Computed properties of ScB2As3 (P-6m2)

This crystal was modelled from AlB2N3 (P-6m2; itself made from BN by substitution) by replacing N by As, then replacing Al by Sc.

VASP relaxed the cell in PBE+D3(BJ), with PBE PAW potentials (B, Sc_sv, As), a 520 eV cutoff, Gaussian smearing of 0.1 eV.

Computing times, on virtual CPUs of a shared server
Method | k-points | One run
PBE+D3(BJ) (VASP) | 11×11×2 | 4.7 min on 1 CPU
One run is the wall time to compute the 12-atom cell from scratch, at fixed geometry with those k-points, plus any analysis of its bands, orbitals and charges, which differs between methods.

An atom moved by 1.4 Å as the cell relaxed, so its bonds may not be those that it was built with. A machine-learned potential finds that this structure, once disturbed, distorts and gains at least 275 meV per atom. The density of states is a broadened average over interpolated bands, and can be 20% or more from the value at the Fermi level itself.

data_ScB2As3
_symmetry_space_group_name_H-M 'P-6m2'
_symmetry_Int_Tables_number 187
_cell_length_a 3.438
_cell_length_b 3.438
_cell_length_c 19.109
_cell_angle_alpha 90
_cell_angle_beta 90
_cell_angle_gamma 120
loop_
_atom_site_label
_atom_site_fract_x
_atom_site_fract_y
_atom_site_fract_z
B1 0 0 0
B2 0 0 0.0973
B3 0 0 0.5
As1 0.6667 0.3333 0.1403
As2 0.3333 0.6667 0
As3 0.3333 0.6667 0.3404
As4 0.6667 0.3333 0.5
Sc1 0 0 0.2426

In PBE+D3(BJ) it is unstable against its elements.

Property | PBE+D3(BJ)
Formation energy (eV/atom) | 0.110
Volume per atom (Å³) | 16.30
Density of states within 0.4 eV of E_F (states/eV per atom) | 0.44

It has no band gap in PBE+D3(BJ), and the states at the Fermi level are mainly As p and Sc d. Local-orbital optB88-vdW in the program CP2K disagrees on the volume per atom, giving 17.55 Å³.